Relaxed structures: W2MoO9

In W2MoO9, every Mo atom was replaced by S or Cr. Each began in the structure of W2MoO9, and the atoms and the lattice relaxed within its symmetry.

W2CrO9 (Cmmm), held on the lattice of W2MoO9, spin-polarized, relaxed in PBE (VASP):
{"group": "Cmmm", "cell": {"a": 7.46, "b": 12.891, "c": 3.829}, "sites": [["Cr", "2b", 0, 0.5, 0], ["O", "2c", 0, 0.5, 0.5], ["O", "4f", 0.25, 0.25, 0.5], ["O", "4i", 0, 0.2126, 0], ["O", "8p", 0.169, 0.3937, 0], ["W", "4e", 0.25, 0.25, 0]]}
